Relaxed structures: Y4AlSe2

One point defect at a time was put into Y4AlSe2: Al vacancy; Y vacancy (next to 2 Al and 2 Se). The perfect cell has 28 atoms. Its lattice was held, and the atoms relaxed.

Y4AlSe2 (P21/m), relaxed in r2SCAN:
{"group": "P2_1/m", "cell": {"a": 4.007, "b": 13.814, "c": 6.981, "beta": 106.68}, "sites": [["Al", "2e", 0.1045, 0.25, 0.2088], ["Se", "4f", 0.3622, 0.0592, 0.7244], ["Y", "2a", 0, 0, 0], ["Y", "2e", 0.4366, 0.25, 0.8729], ["Y", "4f", 0.2749, 0.6253, 0.5496]]}

Y4AlSe2 (started in P21/m), relaxed in PBEsol (doubtful: it relaxed to a cell whose proportions differ from the given one's by over 8%):
{"group": "Cmcm", "cell": {"a": 3.944, "b": 13.25, "c": 13.641}, "sites": [["Al", "4c", 0, 0.1042, 0.25], ["Se", "8f", 0, 0.362, 0.0601], ["Y", "4a", 0, 0, 0], ["Y", "4c", 0, 0.4365, 0.25], ["Y", "8f", 0, 0.2748, 0.624]]}

A neutral Al vacancy in Y4AlSe2 (P21/m), 28-atom cell, relaxed in r2SCAN:
27
Lattice="2.0035 6.687 0 -8.0141 0 0 4.007 0 13.8136" pbc="T T T"
Se 0.009 4.828 0.895
Se -4.012 4.874 0.857
Y -5.964 2.971 1.729
Y -2.048 3.007 1.74
Al -0.005 1.398 3.453
Y -3.798 6.07 3.453
Y -0.238 6.088 3.453
Y -2.048 3.007 5.167
Y 2.05 2.971 5.178
Se 0.009 4.828 6.012
Se -4.012 4.874 6.05
Y 1.985 6.666 6.91
Y -1.983 6.573 7.159
Se -1.995 1.838 7.719
Se 1.998 1.82 7.715
Y -4.014 3.654 8.607
Y 0.01 3.67 8.594
Al -2.002 5.271 10.335
Y -2.001 0.848 10.356
Y 2.006 0.848 10.364
Al 2.005 5.271 10.386
Y -0.007 3.654 12.114
Y 4.017 3.67 12.127
Se -2.009 1.82 13.005
Se 2.012 1.838 13.001
Y 2.024 6.573 13.561
Y 5.992 6.666 13.811

A neutral Al vacancy in Y4AlSe2 (P21/m), 28-atom cell, relaxed in PBEsol (doubtful: it relaxed to a cell whose proportions differ from the given one's by over 8%):
27
Lattice="1.9718 6.6252 0 -7.887 0 0 3.9435 0 13.6409" pbc="T T T"
Y 1.956 6.601 0
Se -3.943 4.829 0.878
Se 0.003 4.782 0.908
Y -5.872 2.939 1.698
Y -2.013 2.962 1.707
Al -0.005 1.38 3.41
Y -3.727 6.046 3.41
Y -0.243 6.057 3.41
Y 2.015 2.939 5.123
Y -2.013 2.962 5.113
Se -3.943 4.829 5.943
Se 0.003 4.782 5.912
Y 1.956 6.601 6.82
Y -1.952 6.507 7.065
Se -1.967 1.82 7.632
Se 1.97 1.803 7.625
Y -3.952 3.627 8.473
Y 0.01 3.634 8.46
Y -1.97 0.842 10.231
Y 1.973 0.842 10.23
Al -1.971 5.222 10.215
Al 1.972 5.222 10.246
Y -0.008 3.627 11.988
Y 3.954 3.634 12.001
Se -1.973 1.803 12.837
Se 1.976 1.82 12.83
Y 1.991 6.507 13.396

A neutral Y vacancy (next to 2 Al and 2 Se) in Y4AlSe2 (P21/m), 28-atom cell, relaxed in r2SCAN:
27
Lattice="2.0035 6.687 0 -8.0141 0 0 4.007 0 13.8136" pbc="T T T"
Y -5.987 6.65 0.05
Se -0.046 4.845 0.872
Se -3.957 4.868 0.938
Y -2.03 2.881 1.733
Y -5.982 3.11 1.702
Al -4.234 1.337 3.453
Al 0.217 1.318 3.453
Y -0.04 6.029 3.453
Y -2.03 2.881 5.174
Y 2.032 3.11 5.204
Se -0.046 4.845 6.035
Se -3.957 4.868 5.968
Y -2.02 6.678 6.917
Y 2.027 6.65 6.857
Se -1.989 1.822 7.736
Se 1.992 1.848 7.702
Y -4.006 3.698 8.602
Y 0.002 3.68 8.625
Y 2.006 0.859 10.344
Y -2.001 0.859 10.376
Al -2 5.294 10.361
Al 2.007 5.294 10.359
Y 0.001 3.698 12.118
Y 4.009 3.68 12.095
Se -2.015 1.848 13.019
Se 2.018 1.822 12.984
Y 1.987 6.678 13.803

A neutral Y vacancy (next to 2 Al and 2 Se) in Y4AlSe2 (P21/m), 28-atom cell, relaxed in PBEsol (doubtful: it relaxed to a cell whose proportions differ from the given one's by over 8%):
27
Lattice="1.9718 6.6252 0 -7.887 0 0 3.9435 0 13.6409" pbc="T T T"
Y -5.885 6.59 0.043
Se -0.051 4.8 0.869
Se -3.889 4.839 0.996
Y -1.993 2.845 1.711
Y -5.893 3.086 1.663
Al -4.238 1.269 3.41
Al 0.274 1.259 3.41
Y -0.04 5.974 3.41
Y -1.993 2.845 5.109
Y 1.994 3.086 5.158
Se -3.889 4.839 5.825
Se -0.051 4.8 5.951
Y -1.994 6.621 6.83
Y 2.002 6.59 6.778
Se -1.958 1.81 7.645
Se 1.962 1.841 7.62
Y 0 3.647 8.502
Y -3.938 3.679 8.451
Y -1.968 0.856 10.247
Y 1.975 0.856 10.215
Al -1.968 5.246 10.234
Al 1.976 5.246 10.228
Y 3.943 3.647 11.959
Y 0.005 3.679 12.01
Se -1.981 1.841 12.842
Se 1.985 1.81 12.816
Y 1.949 6.621 13.632
